Ca2MnSe3 (Cmcm)

The starting structure is a calculated one from the Open Quantum Materials Database.

r2SCAN: meta-GGA DFT (VASP), gave the structure
G0W0@HSE06: many-body GW (VASP), at the r2SCAN geometry
PBEsol: plane-wave DFT (GPAW), relaxed for itself

Computing times, on virtual CPUs of a shared AMD EPYC server
Method | k-points | One run
r2SCAN (VASP) | 7×7×2 | not given
r2SCAN (GPAW) | 7×7×2 | 55 min on 8 CPUs
PBEsol (GPAW) | 7×7×2 | 8.3 min on 8 CPUs
MGGAC (VASP) | 7×7×2 | not given
HSE06 (VASP) | 4×4×1 | not given
HSE12s (VASP) | 4×4×1 | not given
G0W0@HSE06 (VASP) | 3×3×1 | not given
evGW@r2SCAN (VASP) | 3×3×1 | not given
One run is the wall time to compute the 12-atom cell from scratch, at fixed geometry with those k-points, plus any analysis of its bands, orbitals and charges, which differs between methods.

The G0W0@HSE06 k-mesh misses a band edge, which was reached by a step of 0.13 eV along the r2SCAN bands. The formation energy's elemental references include antiferromagnetic fcc Mn. The spins were started parallel.

Property | Method and value
Band gap (eV) | r2SCAN gives 1.35, G0W0@HSE06 gives 2.98, PBEsol gives 0.43
Formation energy (eV/atom) | r2SCAN gives −1.753, PBEsol gives −1.360
Spin moment per atom (μB) | r2SCAN gives 0.83, PBEsol gives 0.83
Volume per atom (Å³) | r2SCAN gives 25.84, PBEsol gives 24.39

In r2SCAN the valence edge is mainly Se p and Mn d; the conduction edge is mainly Mn d and Ca d. evGW@r2SCAN tends to overestimate gaps. The self-consistent evGW@r2SCAN in the program VASP gives a band gap of 3.45 eV.

In r2SCAN an antiparallel order lies 21 meV per Mn atom lower and has a gap of 1.89 eV.

The crystal is orthorhombic (Cmcm). Its primitive cell in fractional coordinates:
a, b, c = 6.999, 6.999, 11.351 Å; α, β, γ = 90°, 90°, 146.11°
Ca 0 0 0
Ca 0 0 0.5
Ca 0.7635 0.2365 0.25
Ca 0.2365 0.7635 0.75
Mn 0.4789 0.5211 0.25
Mn 0.5211 0.4789 0.75
Se 0.0934 0.9066 0.25
Se 0.9066 0.0934 0.75
Se 0.6408 0.3592 0.5831
Se 0.3592 0.6408 0.4169
Se 0.3592 0.6408 0.0831
Se 0.6408 0.3592 0.9169